Relaxed structures: Ga7P4AsSb2

One point defect at a time was put into Ga7P4AsSb2: As-on-Sb antisite (site 2 of 2); Li interstitial. The perfect cell has 28 atoms. Its lattice was held, and the atoms relaxed.

Ga7P4AsSb2 (Cm), relaxed in r2SCAN:
{"group": "Cm", "cell": {"a": 17.428, "b": 4.013, "c": 9.841, "beta": 111.87}, "sites": [["As", "2a", 0.4937, 0.5, 0.2388], ["Ga", "2a", 0.0037, 0, 0.9948], ["Ga", "2a", 0.0852, 0.5, 0.7295], ["Ga", "2a", 0.1312, 0, 0.4377], ["Ga", "2a", 0.2121, 0.5, 0.1259], ["Ga", "2a", 0.2903, 0, 0.8585], ["Ga", "2a", 0.3586, 0.5, 0.5946], ["Ga", "2a", 0.4181, 0, 0.2614], ["P", "2a", 0.0721, 0.5, 0.9611], ["P", "2a", 0.1499, 0, 0.6903], ["P", "2a", 0.2797, 0, 0.0925], ["P", "2a", 0.361, 0.5, 0.8341], ["Sb", "2a", 0.211, 0.5, 0.3928], ["Sb", "2a", 0.4339, 0, 0.5378]]}

Ga7P4AsSb2 (started in Cm), relaxed in PBEsol (doubtful: it relaxed to a cell whose proportions differ from the given one's by over 8%):
28
Lattice="0 -8.0038 0 8.6856 -2.001 0.0024 5.031 2.001 9.1083" pbc="T T T"
Ga 8.598 -6.003 0.049
Ga 8.598 -2.001 0.049
P 7.294 -8.004 0.359
P 7.294 -4.002 0.359
Ga 3.121 -6.003 1.29
Ga 3.121 -2.001 1.29
P 1.808 -4.002 1.504
P 1.808 0 1.504
Ga 6.211 -8.004 2.463
Ga 6.211 -4.002 2.463
P 4.947 -6.003 2.819
P 4.947 -2.001 2.819
Ga 9.659 -6.003 3.69
Ga 9.659 -2.001 3.69
Sb 8.139 -8.004 4.214
Sb 8.139 -4.002 4.214
Ga 4.358 -6.003 5.119
Ga 4.358 -2.001 5.119
Sb 11.487 -6.003 5.532
Sb 11.487 -2.001 5.532
Ga 7.416 -4.002 6.736
Ga 7.416 0 6.736
As 6.016 -6.003 6.935
As 6.016 -2.001 6.935
Ga 10.496 -6.003 7.965
Ga 10.496 -2.001 7.965
P 9.206 -4.002 8.272
P 9.206 0 8.272

A neutral As-on-Sb antisite (site 2 of 2) in Ga7P4AsSb2 (Cm), 28-atom cell, relaxed in r2SCAN:
28
Lattice="0 -8.0251 0 8.714 -2.0063 0.0016 5.0466 2.0063 9.1336" pbc="T T T"
Ga 8.631 -6.016 0.052
Ga 8.635 -2.009 0.082
P 7.295 -4.014 0.346
P 7.309 -8.024 0.354
Ga 3.165 -6.013 1.28
Ga 3.153 -2.013 1.277
P 1.825 -4.015 1.511
P 1.843 0.001 1.547
Ga 6.254 -8.036 2.478
Ga 6.228 -4.002 2.489
P 4.97 -6.036 2.862
P 4.948 -1.99 2.851
Ga 9.687 -6.021 3.698
Ga 9.809 -2.005 3.799
Sb 8.204 -8.048 4.228
Sb 8.201 -3.99 4.215
Ga 4.283 -6.099 5.165
Ga 4.282 -1.926 5.156
Sb 11.515 -6.018 5.544
As 11.545 -2.007 5.55
Ga 7.391 -4.015 6.719
Ga 7.428 0.003 6.742
As 6 -1.987 6.94
As 6 -6.037 6.96
Ga 10.571 -2.009 7.873
Ga 10.514 -6.016 7.974
P 9.222 -3.998 8.244
P 9.243 -0.015 8.259

A neutral As-on-Sb antisite (site 2 of 2) in Ga7P4AsSb2 (Cm), 28-atom cell, relaxed in PBEsol (doubtful: it relaxed to a cell whose proportions differ from the given one's by over 8%):
28
Lattice="0 -8.0038 0 8.6856 -2.001 0.0024 5.031 2.001 9.1083" pbc="T T T"
Ga 8.598 -6 0.054
Ga 8.603 -2.004 0.084
P 7.272 -4.003 0.349
P 7.287 -8.002 0.355
Ga 3.152 -5.996 1.276
Ga 3.138 -2.008 1.272
P 1.818 -4.005 1.501
P 1.837 0.002 1.536
Ga 6.228 -8.016 2.47
Ga 6.201 -3.99 2.482
P 4.928 -1.985 2.842
P 4.952 -6.019 2.853
Ga 9.652 -6.006 3.683
Ga 9.78 -1.999 3.784
Sb 8.172 -8.029 4.219
Sb 8.171 -3.977 4.204
Ga 4.274 -6.081 5.149
Ga 4.273 -1.921 5.139
Sb 11.476 -6.002 5.528
As 11.508 -2.001 5.536
Ga 7.373 -4.005 6.706
Ga 7.411 0.004 6.73
As 5.983 -6.021 6.943
As 5.983 -1.982 6.922
Ga 10.541 -2.004 7.853
Ga 10.482 -6 7.954
P 9.2 -3.986 8.225
P 9.222 -0.016 8.241

A neutral Li interstitial in Ga7P4AsSb2 (Cm), 28-atom cell, relaxed in r2SCAN:
29
Lattice="0 -8.0251 0 8.714 -2.0063 0.0016 5.0466 2.0063 9.1336" pbc="T T T"
Ga 8.644 -6.036 0.062
Ga 8.605 -1.99 0.093
P 7.317 -8.017 0.356
P 7.367 -4.019 0.397
Ga 3.138 -6.008 1.277
Ga 3.132 -2.017 1.277
P 1.83 -4.015 1.511
P 1.838 0.004 1.483
Ga 6.218 -8.029 2.452
Ga 6.209 -4.008 2.466
P 4.974 -6.02 2.8
P 4.969 -2.004 2.804
Ga 9.726 -6.014 3.703
Ga 9.717 -2.011 3.656
Sb 8.166 -8.004 4.208
Sb 8.158 -4.032 4.212
Ga 4.341 -6 5.081
Ga 4.404 -2.026 5.112
Sb 11.566 -2.02 5.544
Sb 11.531 -6.003 5.557
Li 8.789 -2.01 6.174
Ga 7.38 -4.104 6.778
Ga 7.382 0.088 6.774
As 5.941 -6.02 6.963
As 6.053 -2.006 6.952
Ga 10.519 -6.019 7.988
Ga 10.602 -2.007 8.059
P 9.239 -4.009 8.273
P 9.24 -0.003 8.274

A neutral Li interstitial in Ga7P4AsSb2 (Cm), 28-atom cell, relaxed in PBEsol (doubtful: it relaxed to a cell whose proportions differ from the given one's by over 8%):
29
Lattice="0 -8.0038 0 8.6856 -2.001 0.0024 5.031 2.001 9.1083" pbc="T T T"
Ga 8.615 -6.021 0.059
Ga 8.572 -1.983 0.097
P 7.295 -7.994 0.359
P 7.351 -4.01 0.405
Ga 3.123 -5.991 1.27
Ga 3.116 -2.013 1.27
P 1.822 -4.004 1.499
P 1.834 0.004 1.468
Ga 6.193 -8.009 2.446
Ga 6.181 -3.997 2.458
P 4.954 -6.005 2.787
P 4.947 -1.998 2.793
Ga 9.684 -2.007 3.641
Ga 9.692 -5.997 3.689
Sb 8.134 -7.983 4.203
Sb 8.122 -4.022 4.205
Ga 4.327 -5.981 5.059
Ga 4.4 -2.022 5.096
Sb 11.49 -5.983 5.544
Sb 11.529 -2.017 5.529
Li 8.762 -2.006 6.158
Ga 7.361 -4.097 6.769
Ga 7.365 0.092 6.764
As 5.913 -6.005 6.945
As 6.041 -2 6.934
Ga 10.488 -6.003 7.97
Ga 10.578 -2.001 8.038
P 9.22 -3.994 8.254
P 9.221 -0.006 8.255
